Relaxed structures: Cu2GaAlS4

In Cu2GaAlS4, one S atom in 16 was replaced by Cl, As or Br. All runs used one cell of 32 atoms, in which the atoms and the lattice relaxed.

Cu2GaAlS4 (I-42m), relaxed in r2SCAN+D4:
{"group": "I-42m", "cell": {"a": 5.231, "c": 10.651}, "sites": [["Al", "2b", 0, 0, 0.5], ["Cu", "4d", 0, 0.5, 0.25], ["Ga", "2a", 0, 0, 0], ["S", "8i", 0.2478, 0.2478, 0.6253]]}

Cl substituting for S in Cu2GaAlS4 (I-42m), 1 in 16, spin-polarized, relaxed in r2SCAN:
32
Lattice="5.3284 -5.3284 0.0329 -5.2678 -5.2678 0 -5.331 0.0632 -10.7406" pbc="T T T"
Al -2.654 -2.613 -10.682
S -3.951 -9.158 -9.407
S -6.593 -6.581 -9.354
S -1.378 -6.585 -9.407
S -3.954 -3.943 -9.354
Cu -7.7 -4.936 -8.294
Cu -5.6 -2.835 -8.294
Cu -5.266 -7.889 -8.01
Cu -2.647 -5.27 -8.01
Cl -4.277 -0.991 -6.884
S -3.949 -6.587 -6.663
S -1.312 -3.956 -6.712
S -6.572 -3.963 -6.616
Ga -2.621 -7.914 -5.327
Al -5.235 -5.3 -5.264
Al -0.086 -5.181 -5.329
Ga -2.67 -2.598 -5.308
S -1.252 -6.614 -3.998
S 1.346 -4.016 -3.998
S -3.975 -4.037 -3.912
S -1.23 -1.293 -3.912
Cu 0.038 -7.97 -2.65
Cu 2.702 -5.306 -2.65
Cu -2.592 -5.327 -2.645
Cu 0.059 -2.676 -2.645
S -1.288 -9.248 -1.277
S -3.891 -6.645 -1.279
S 1.367 -6.635 -1.342
S -1.29 -3.978 -1.322
Al -2.641 -2.627 -0.066
Ga -5.258 -5.278 -0.016
Ga 0.047 -5.315 0.011

Cl substituting for S in Cu2GaAlS4 (I-42m), 1 in 16, spin-polarized, relaxed in PBEsol:
32
Lattice="5.3131 -5.3131 0.0276 -5.2542 -5.2542 0 -5.3115 0.0573 -10.6118" pbc="T T T"
Al -2.645 -2.61 -10.561
S -3.942 -9.141 -9.276
S -1.368 -6.567 -9.276
S -6.572 -6.57 -9.22
S -3.939 -3.937 -9.22
Cu -7.694 -4.947 -8.191
Cu -5.561 -2.814 -8.191
Cu -5.247 -7.871 -7.919
Cu -2.637 -5.262 -7.919
Cl -4.234 -1.02 -6.799
S -1.298 -3.956 -6.662
S -3.938 -6.571 -6.611
S -6.558 -3.951 -6.559
Ga -2.616 -7.892 -5.266
Al -0.08 -5.174 -5.258
Ga -2.654 -2.6 -5.261
Al -5.223 -5.286 -5.206
S -1.253 -6.6 -3.924
S -3.963 -4.016 -3.853
S 1.346 -4.002 -3.924
S -1.239 -1.291 -3.853
Cu 0.039 -7.945 -2.619
Cu -2.586 -5.306 -2.62
Cu 2.69 -5.293 -2.619
Cu 0.052 -2.668 -2.62
S -1.285 -9.223 -1.292
S -3.885 -6.624 -1.297
S 1.362 -6.616 -1.349
S -1.286 -3.968 -1.332
Al -2.631 -2.623 -0.061
Ga -5.245 -5.264 -0.021
Ga 0.044 -5.298 0.012

Cl substituting for S in Cu2GaAlS4 (I-42m), 1 in 16, spin-polarized, relaxed in r2SCAN+D4:
32
Lattice="5.3065 -5.3065 0.0373 -5.245 -5.245 0 -5.3132 0.0681 -10.6955" pbc="T T T"
Al -2.647 -2.598 -10.635
S -3.94 -9.114 -9.362
S -1.376 -6.55 -9.362
S -6.571 -6.548 -9.308
S -3.942 -3.919 -9.308
Cu -7.683 -4.918 -8.248
Cu -5.572 -2.807 -8.248
Cu -5.249 -7.85 -7.974
Cu -2.64 -5.241 -7.974
Cl -4.266 -0.979 -6.876
S -1.318 -3.927 -6.678
S -3.931 -6.559 -6.635
S -6.544 -3.946 -6.587
Ga -2.61 -7.88 -5.301
Al -0.09 -5.155 -5.307
Ga -2.672 -2.573 -5.287
Al -5.212 -5.278 -5.241
S -1.243 -6.587 -3.978
S 1.342 -4.002 -3.978
S -3.952 -4.019 -3.894
S -1.226 -1.293 -3.894
Cu 0.039 -7.936 -2.636
Cu -2.576 -5.306 -2.632
Cu 2.691 -5.284 -2.636
Cu 0.061 -2.669 -2.632
S -1.281 -9.209 -1.271
S -3.873 -6.617 -1.275
S 1.361 -6.606 -1.334
S -1.284 -3.961 -1.315
Al -2.631 -2.614 -0.065
Ga -5.235 -5.255 -0.017
Ga 0.046 -5.292 0.017

As substituting for S in Cu2GaAlS4 (I-42m), 1 in 16, relaxed in r2SCAN:
32
Lattice="5.2802 -5.2802 -0.0032 -5.2348 -5.2348 0 -5.2543 0.0195 -10.7874" pbc="T T T"
Ga 0.024 -5.259 -10.771
Al -2.609 -2.626 -10.769
S -3.889 -9.138 -9.456
S -6.512 -6.559 -9.454
S -1.332 -6.581 -9.456
S -3.911 -3.958 -9.454
Cu -5.236 -7.884 -8.074
Cu -7.778 -5.15 -8.148
Cu -2.586 -5.234 -8.074
Cu -5.32 -2.692 -8.148
As -3.964 -1.271 -6.874
S -3.926 -6.544 -6.733
S -6.542 -3.928 -6.71
S -1.289 -3.946 -6.7
Ga -2.613 -7.856 -5.367
Al -5.216 -5.254 -5.358
Al 0.011 -5.246 -5.368
Ga -2.652 -2.583 -5.415
S -1.297 -6.556 -4.004
S -3.925 -3.962 -4.016
S 1.322 -3.937 -4.004
S -1.273 -1.31 -4.016
Cu 0.023 -7.914 -2.729
Cu -2.618 -5.259 -2.675
Cu 2.679 -5.257 -2.729
Cu 0.024 -2.617 -2.675
S 1.363 -6.598 -1.405
S -1.285 -9.185 -1.326
S -3.902 -6.568 -1.299
S -1.302 -3.932 -1.346
Ga 0.048 -5.283 -0.048
Al -2.626 -2.608 -0.043

As substituting for S in Cu2GaAlS4 (I-42m), 1 in 16, relaxed in PBEsol:
32
Lattice="5.2635 -5.2635 -0.0034 -5.2154 -5.2154 0 -5.2359 0.0206 -10.681" pbc="T T T"
Ga 0.025 -5.24 -10.664
Al -2.599 -2.617 -10.66
S -3.878 -9.101 -9.338
S -1.33 -6.553 -9.338
S -6.482 -6.534 -9.335
S -3.896 -3.949 -9.335
Cu -7.738 -5.116 -8.094
Cu -5.314 -2.693 -8.094
Cu -5.215 -7.854 -7.99
Cu -2.577 -5.215 -7.99
As -3.949 -1.267 -6.841
S -3.91 -6.521 -6.689
S -6.52 -3.91 -6.658
S -1.285 -3.931 -6.652
Ga -2.645 -2.57 -5.361
Ga -2.604 -7.827 -5.312
Al -5.195 -5.236 -5.303
Al 0.017 -5.232 -5.314
S -3.906 -3.945 -3.953
S -1.27 -1.309 -3.953
S -1.292 -6.534 -3.94
S 1.319 -3.923 -3.94
Cu 0.024 -7.888 -2.701
Cu 2.673 -5.239 -2.701
Cu -2.606 -5.24 -2.642
Cu 0.024 -2.609 -2.642
S 1.36 -6.576 -1.421
S -1.294 -3.922 -1.352
S -1.277 -9.154 -1.336
S -3.889 -6.542 -1.305
Ga 0.054 -5.269 -0.05
Al -2.617 -2.598 -0.045

As substituting for S in Cu2GaAlS4 (I-42m), 1 in 16, relaxed in r2SCAN+D4:
32
Lattice="5.2596 -5.2596 -0.0031 -5.2133 -5.2133 0 -5.2334 0.02 -10.7412" pbc="T T T"
Ga 0.024 -5.238 -10.724
Al -2.598 -2.615 -10.722
S -3.873 -9.1 -9.413
S -1.327 -6.554 -9.413
S -6.484 -6.531 -9.411
S -3.895 -3.943 -9.411
Cu -7.743 -5.126 -8.117
Cu -5.301 -2.683 -8.117
Cu -5.214 -7.852 -8.04
Cu -2.575 -5.213 -8.04
As -3.948 -1.265 -6.849
S -3.91 -6.517 -6.707
S -6.516 -3.911 -6.681
S -1.284 -3.929 -6.672
Ga -2.642 -2.572 -5.391
Ga -2.603 -7.824 -5.344
Al -5.194 -5.233 -5.336
Al 0.012 -5.226 -5.344
S -1.292 -6.53 -3.984
S -3.908 -3.945 -3.997
S 1.317 -3.922 -3.984
S -1.268 -1.305 -3.997
Cu 0.022 -7.884 -2.718
Cu -2.607 -5.237 -2.662
Cu 2.67 -5.236 -2.718
Cu 0.024 -2.606 -2.662
S 1.358 -6.571 -1.403
S -1.278 -9.148 -1.322
S -3.886 -6.541 -1.295
S -1.296 -3.917 -1.342
Ga 0.049 -5.263 -0.049
Al -2.616 -2.597 -0.044

Br substituting for S in Cu2GaAlS4 (I-42m), 1 in 16, relaxed in r2SCAN:
32
Lattice="5.3251 -5.3251 -0.0023 -5.3341 -5.3341 0 -5.3273 -0.0068 -10.7027" pbc="T T T"
Al -2.666 -2.668 -10.68
S -4.01 -9.268 -9.412
S -6.644 -6.701 -9.377
S -1.4 -6.658 -9.412
S -3.967 -4.024 -9.377
Cu -7.725 -5.045 -8.32
Cu -5.624 -2.944 -8.32
Cu -5.326 -8.001 -8.008
Cu -2.668 -5.342 -8.008
S -4.018 -6.65 -6.695
S -1.3 -4.034 -6.716
Br -4.042 -1.292 -6.711
S -6.647 -4.022 -6.642
Ga -2.69 -7.978 -5.338
Al -5.313 -5.355 -5.337
Al -0.085 -5.249 -5.274
Ga -2.495 -2.84 -5.041
S -1.329 -6.643 -3.995
S 1.309 -4.006 -3.995
S -4.118 -4.108 -3.919
S -1.226 -1.216 -3.919
Cu -0.038 -7.994 -2.654
Cu 2.66 -5.296 -2.654
Cu -2.676 -5.35 -2.644
Cu 0.016 -2.658 -2.644
S 1.344 -6.678 -1.389
S -1.348 -3.986 -1.356
S -1.376 -9.292 -1.318
S -3.976 -6.693 -1.303
Al -2.675 -2.659 -0.053
Ga -0.015 -10.653 -0.024
Ga 0.011 -5.345 -0.043

Br substituting for S in Cu2GaAlS4 (I-42m), 1 in 16, relaxed in PBEsol:
32
Lattice="5.3096 -5.3096 0.0002 -5.3145 -5.3145 0 -5.3122 -0.0023 -10.5867" pbc="T T T"
Al -2.659 -2.656 -10.563
S -4.003 -9.235 -9.285
S -1.394 -6.626 -9.285
S -6.62 -6.674 -9.25
S -3.955 -4.009 -9.25
Cu -7.726 -5.044 -8.221
Cu -5.585 -2.903 -8.221
Cu -5.311 -7.969 -7.918
Cu -2.66 -5.318 -7.918
S -1.306 -4.009 -6.662
Br -4.033 -1.282 -6.674
S -3.997 -6.632 -6.647
S -6.624 -4.005 -6.592
Ga -2.675 -7.954 -5.279
Al -5.29 -5.339 -5.284
Al -0.092 -5.223 -5.212
Ga -2.505 -2.809 -4.997
S -1.322 -6.628 -3.925
S -4.099 -4.092 -3.854
S 1.314 -3.993 -3.925
S -1.223 -1.216 -3.854
Cu -0.031 -7.966 -2.62
Cu -2.66 -5.332 -2.619
Cu 2.652 -5.284 -2.62
Cu 0.017 -2.655 -2.619
S 1.344 -6.658 -1.39
S -1.338 -3.977 -1.363
S -1.366 -9.263 -1.327
S -3.96 -6.669 -1.315
Ga -5.319 -5.31 -0.026
Ga 0.013 -5.328 -0.038
Al -2.66 -2.655 -0.048

Br substituting for S in Cu2GaAlS4 (I-42m), 1 in 16, relaxed in r2SCAN+D4:
32
Lattice="5.3043 -5.3043 -0.0014 -5.3141 -5.3141 0 -5.3077 -0.0063 -10.6494" pbc="T T T"
Al -2.657 -2.657 -10.626
S -3.999 -9.234 -9.363
S -1.394 -6.629 -9.363
S -6.621 -6.675 -9.327
S -3.953 -4.007 -9.327
Cu -7.708 -5.035 -8.269
Cu -5.593 -2.92 -8.269
Cu -5.308 -7.969 -7.968
Cu -2.659 -5.32 -7.968
S -4.002 -6.626 -6.664
S -1.299 -4.015 -6.685
Br -4.022 -1.292 -6.688
S -6.623 -4.005 -6.61
Ga -2.68 -7.948 -5.31
Al -5.293 -5.335 -5.313
Al -0.085 -5.229 -5.251
Ga -2.487 -2.827 -5.015
S -1.323 -6.618 -3.974
S 1.304 -3.991 -3.974
S -4.103 -4.092 -3.898
S -1.222 -1.211 -3.898
Cu -0.039 -7.961 -2.639
Cu -2.664 -5.33 -2.631
Cu 2.647 -5.275 -2.639
Cu 0.016 -2.65 -2.631
S 1.339 -6.653 -1.382
S -1.372 -9.256 -1.315
S -3.961 -6.667 -1.3
S -1.343 -3.971 -1.35
Al -2.664 -2.65 -0.051
Ga -5.32 -5.308 -0.024
Ga 0.01 -5.325 -0.041
